Relaxed structures: FeS

In FeS, every Fe atom was replaced by Co or Ni. Each began in the structure of FeS, and the atoms and the lattice relaxed within its symmetry.

FeS (P4/nmm), relaxed in PBE+D3(BJ) (VASP):
{"group": "P4/nmm", "origin": 2, "cell": {"a": 3.567, "c": 4.851}, "sites": [["Fe", "2a", 0.25, 0.75, 0], ["S", "2c", 0.25, 0.25, 0.7497]]}

FeS (P4/nmm), relaxed in LDA (Quantum ESPRESSO):
{"group": "P4/nmm", "origin": 2, "cell": {"a": 3.516, "c": 4.857}, "sites": [["Fe", "2a", 0.25, 0.75, 0], ["S", "2c", 0.25, 0.25, 0.7541]]}

CoS (P4/nmm), spin-polarized, relaxed in PBE+D3(BJ) (VASP):
{"group": "P4/nmm", "origin": 2, "cell": {"a": 3.579, "c": 4.686}, "sites": [["Co", "2a", 0.25, 0.75, 0], ["S", "2c", 0.25, 0.25, 0.7396]]}

CoS (P4/nmm), spin-polarized, relaxed in LDA (CP2K):
{"group": "P4/nmm", "origin": 2, "cell": {"a": 3.509, "c": 4.752}, "sites": [["Co", "2a", 0.25, 0.75, 0], ["S", "2c", 0.25, 0.25, 0.7416]]}

NiS (P4/nmm), relaxed in PBE+D3(BJ) (VASP):
{"group": "P4/nmm", "origin": 2, "cell": {"a": 3.727, "c": 4.481}, "sites": [["Ni", "2a", 0.25, 0.75, 0], ["S", "2c", 0.25, 0.25, 0.7381]]}

NiS (P4/nmm), relaxed in LDA (GPAW):
{"group": "P4/nmm", "origin": 2, "cell": {"a": 3.63, "c": 4.554}, "sites": [["Ni", "2a", 0.25, 0.75, 0], ["S", "2c", 0.25, 0.25, 0.7379]]}

CoS (P4/nmm), held on the lattice of FeS, spin-polarized, relaxed in PBE+D3(BJ) (VASP):
{"group": "P4/nmm", "origin": 2, "cell": {"a": 3.567, "c": 4.852}, "sites": [["Co", "2a", 0.25, 0.75, 0], ["S", "2c", 0.25, 0.25, 0.746]]}

CoS (P4/nmm), held on the lattice of FeS, spin-polarized, relaxed in LDA (CP2K):
{"group": "P4/nmm", "origin": 2, "cell": {"a": 3.511, "c": 4.917}, "sites": [["Co", "2a", 0.25, 0.75, 0], ["S", "2c", 0.25, 0.25, 0.7499]]}
